Relaxed structures: Pb2Cd2S3Se

In Pb2Cd2S3Se, one Se atom in 4 was replaced by Sb or Te. All runs used one cell of 32 atoms, in which the atoms and the lattice relaxed.

Pb2Cd2S3Se (R-3m), relaxed in r2SCAN (our DFT code):
{"group": "R-3m", "cell": {"a": 4.062, "c": 40.15}, "sites": [["Cd", "6c", 0, 0, 0.1292], ["Pb", "6c", 0, 0, 0.3811], ["S", "3b", 0, 0, 0.5], ["S", "6c", 0, 0, 0.2406], ["Se", "3a", 0, 0, 0]]}

Pb2Cd2S3Se (R-3m), relaxed in PBEsol (our DFT code):
{"group": "R-3m", "cell": {"a": 4.021, "c": 39.594}, "sites": [["Cd", "6c", 0, 0, 0.1292], ["Pb", "6c", 0, 0, 0.3812], ["S", "3b", 0, 0, 0.5], ["S", "6c", 0, 0, 0.2404], ["Se", "3a", 0, 0, 0]]}

Pb2Cd2S3Se (R-3m), relaxed in PBE0 (our DFT code):
{"group": "R-3m", "cell": {"a": 4.061, "c": 40.074}, "sites": [["Cd", "6c", 0, 0, 0.1291], ["Pb", "6c", 0, 0, 0.3811], ["S", "3b", 0, 0, 0.5], ["S", "6c", 0, 0, 0.2407], ["Se", "3a", 0, 0, 0]]}

Pb2Cd2S3Se (R-3m), relaxed in LDA (CP2K):
{"group": "R-3m", "cell": {"a": 3.995, "c": 39.046}, "sites": [["Cd", "6c", 0, 0, 0.1287], ["Pb", "6c", 0, 0, 0.3806], ["S", "3b", 0, 0, 0.5], ["S", "6c", 0, 0, 0.2415], ["Se", "3a", 0, 0, 0]]}

Sb substituting for Se in Pb2Cd2S3Se (R-3m), 1 in 4, relaxed in r2SCAN (our DFT code):
{"group": "R-3m", "cell": {"a": 8.132, "c": 40.258}, "sites": [["Cd", "6c", 0, 0, 0.1293], ["Cd", "18h", 0.0003, 0.5001, 0.8707], ["Pb", "6c", 0, 0, 0.3813], ["Pb", "18h", 0.0027, 0.5013, 0.3811], ["S", "3b", 0, 0, 0.5], ["S", "6c", 0, 0, 0.2379], ["S", "9d", 0, 0.5, 0.5], ["S", "18h", 0.0004, 0.5002, 0.7593], ["Sb", "3a", 0, 0, 0], ["Se", "9e", 0, 0.5, 0]]}

Sb substituting for Se in Pb2Cd2S3Se (R-3m), 1 in 4, relaxed in PBEsol (our DFT code):
{"group": "R-3m", "cell": {"a": 8.048, "c": 39.743}, "sites": [["Cd", "6c", 0, 0, 0.1293], ["Cd", "18h", 0, 0.5, 0.8707], ["Pb", "6c", 0, 0, 0.3813], ["Pb", "18h", 0.0029, 0.5015, 0.3815], ["S", "3b", 0, 0, 0.5], ["S", "6c", 0, 0, 0.2378], ["S", "9d", 0, 0.5, 0.5], ["S", "18h", 0.0003, 0.5001, 0.7595], ["Sb", "3a", 0, 0, 0], ["Se", "9e", 0, 0.5, 0]]}

Sb substituting for Se in Pb2Cd2S3Se (R-3m), 1 in 4, relaxed in HSE06 (our DFT code):
{"group": "R-3m", "cell": {"a": 8.118, "c": 40.258}, "sites": [["Cd", "6c", 0, 0, 0.1292], ["Cd", "18h", 0.0006, 0.5003, 0.8708], ["Pb", "6c", 0, 0, 0.3815], ["Pb", "18h", 0.0029, 0.5014, 0.3809], ["S", "3b", 0, 0, 0.5], ["S", "6c", 0, 0, 0.2384], ["S", "9d", 0, 0.5, 0.5], ["S", "18h", 0.0005, 0.5002, 0.759], ["Sb", "3a", 0, 0, 0], ["Se", "9e", 0, 0.5, 0]]}

Sb substituting for Se in Pb2Cd2S3Se (R-3m), 1 in 4, relaxed in LDA (CP2K):
{"group": "R-3m", "cell": {"a": 7.996, "c": 39.182}, "sites": [["Cd", "6c", 0, 0, 0.1288], ["Cd", "18h", 0.0002, 0.5001, 0.8712], ["Pb", "6c", 0, 0, 0.3807], ["Pb", "18h", 0.002, 0.501, 0.3807], ["S", "3b", 0, 0, 0.5], ["S", "6c", 0, 0, 0.2389], ["S", "9d", 0, 0.5, 0.5], ["S", "18h", 0.0002, 0.5001, 0.7585], ["Sb", "3a", 0, 0, 0], ["Se", "9e", 0, 0.5, 0]]}

Te substituting for Se in Pb2Cd2S3Se (R-3m), 1 in 4, relaxed in r2SCAN (our DFT code):
{"group": "R-3m", "cell": {"a": 8.153, "c": 40.335}, "sites": [["Cd", "6c", 0, 0, 0.1292], ["Cd", "18h", 0.001, 0.5005, 0.1296], ["Pb", "6c", 0, 0, 0.3802], ["Pb", "18h", 0.0079, 0.5039, 0.3827], ["S", "3b", 0, 0, 0.5], ["S", "6c", 0, 0, 0.2383], ["S", "9d", 0, 0.5, 0.5], ["S", "18h", 0, 0.5, 0.2406], ["Se", "9e", 0, 0.5, 0], ["Te", "3a", 0, 0, 0]]}

Te substituting for Se in Pb2Cd2S3Se (R-3m), 1 in 4, relaxed in PBEsol (our DFT code):
{"group": "R-3m", "cell": {"a": 8.067, "c": 39.795}, "sites": [["Cd", "6c", 0, 0, 0.1292], ["Cd", "18h", 0.0012, 0.5006, 0.1296], ["Pb", "6c", 0, 0, 0.3806], ["Pb", "18h", 0.0084, 0.5042, 0.3828], ["S", "3b", 0, 0, 0.5], ["S", "6c", 0, 0, 0.238], ["S", "9d", 0, 0.5, 0.5], ["S", "18h", 0.0002, 0.5001, 0.2404], ["Se", "9e", 0, 0.5, 0], ["Te", "3a", 0, 0, 0]]}

Te substituting for Se in Pb2Cd2S3Se (R-3m), 1 in 4, relaxed in HSE06 (our DFT code):
{"group": "R-3m", "cell": {"a": 8.151, "c": 40.276}, "sites": [["Cd", "6c", 0, 0, 0.1291], ["Cd", "18h", 0.0009, 0.5005, 0.1295], ["Pb", "6c", 0, 0, 0.3802], ["Pb", "18h", 0.0076, 0.5038, 0.3826], ["S", "3b", 0, 0, 0.5], ["S", "6c", 0, 0, 0.2385], ["S", "9d", 0, 0.5, 0.5], ["S", "18h", 0.0001, 0.5, 0.7592], ["Se", "9e", 0, 0.5, 0], ["Te", "3a", 0, 0, 0]]}

Te substituting for Se in Pb2Cd2S3Se (R-3m), 1 in 4, relaxed in PBE0 (our DFT code):
{"group": "R-3m", "cell": {"a": 8.149, "c": 40.279}, "sites": [["Cd", "6c", 0, 0, 0.1291], ["Cd", "18h", 0.0009, 0.5005, 0.1296], ["Pb", "6c", 0, 0, 0.3802], ["Pb", "18h", 0.0076, 0.5038, 0.3827], ["S", "3b", 0, 0, 0.5], ["S", "6c", 0, 0, 0.2384], ["S", "9d", 0, 0.5, 0.5], ["S", "18h", 0.0001, 0.5001, 0.7593], ["Se", "9e", 0, 0.5, 0], ["Te", "3a", 0, 0, 0]]}

Te substituting for Se in Pb2Cd2S3Se (R-3m), 1 in 4, relaxed in LDA (CP2K):
{"group": "R-3m", "cell": {"a": 8.017, "c": 39.238}, "sites": [["Cd", "6c", 0, 0, 0.1287], ["Cd", "18h", 0.0013, 0.5006, 0.1291], ["Pb", "6c", 0, 0, 0.3801], ["Pb", "18h", 0.0084, 0.5042, 0.3821], ["S", "3b", 0, 0, 0.5], ["S", "6c", 0, 0, 0.2391], ["S", "9d", 0, 0.5, 0.5], ["S", "18h", 0.0002, 0.5001, 0.2414], ["Se", "9e", 0, 0.5, 0], ["Te", "3a", 0, 0, 0]]}
